Relaxed structures from a DFT study of GaAs (F-43m) with Zn on 3.12% of the Ga sites (6.9×10²⁰ cm⁻³); periodic array of neutral dopants, at the undoped r2SCAN lattice

They can include metastable forms, forms that only their symmetry keeps from distorting, and reference structures, such as a clean host or a free molecule. Many lattices were held, and may come from another functional.

A doped cell (32 As, 31 Ga and 1 Zn atoms), relaxed in r2SCAN on the undoped crystal's lattice:
64
Lattice="11.336 0 0 0 11.336 0 0 0 11.336" pbc="T T T"
Ga 5.668 0 0
Ga 2.823 2.822 0.021
Ga -0.001 5.669 0.001
Ga 5.667 5.668 0
Ga 8.514 8.513 0.022
As 1.405 1.406 1.406
As 7.094 1.416 1.415
As 9.92 4.243 1.416
As 4.252 4.253 1.416
As 1.416 7.094 1.415
As 7.082 7.083 1.416
As 4.242 9.921 1.415
As 9.931 9.93 1.406
Ga 2.822 0.022 2.823
Ga 0.024 2.824 2.824
Ga 5.67 2.831 2.83
Ga 2.83 5.672 2.83
Ga 8.506 5.666 2.83
Ga 5.664 8.506 2.83
Ga 11.314 8.513 2.823
Ga 8.512 11.311 2.824
As 9.92 1.416 4.242
As 4.25 7.086 4.25
As 1.416 9.92 4.244
As 4.253 1.416 4.253
As 7.087 4.249 4.25
As 1.417 4.254 4.254
As 9.92 7.083 4.253
As 7.083 9.918 4.254
Ga -0.001 0.001 5.668
Ga 5.669 0 5.666
Ga 2.83 2.83 5.671
Ga 8.506 2.829 5.667
Ga 0 5.668 5.667
Ga 5.668 5.668 5.668
Ga 2.831 8.506 5.667
Ga 8.506 8.506 5.672
As 1.416 1.415 7.094
As 7.082 1.416 7.083
As 4.25 4.25 7.086
As 9.92 4.253 7.083
As 1.417 7.082 7.082
As 7.086 7.087 7.087
As 4.254 9.921 7.082
As 9.921 9.921 7.094
Ga 8.513 0.022 8.513
Ga 5.665 2.831 8.506
Ga 11.314 2.822 8.514
Ga 2.83 5.665 8.507
Ga 8.507 5.671 8.506
Ga 0.023 8.512 8.513
Ga 5.67 8.507 8.506
Ga 2.824 11.313 8.513
As 4.243 1.415 9.92
As 9.929 1.406 9.931
As 1.415 4.243 9.921
As 7.082 4.255 9.919
As 4.253 7.083 9.919
As 9.921 7.094 9.921
As 1.406 9.93 9.929
As 7.093 9.921 9.921
Zn 0.001 -0.001 11.335
Ga 8.511 2.825 11.311
Ga 2.823 8.514 11.312
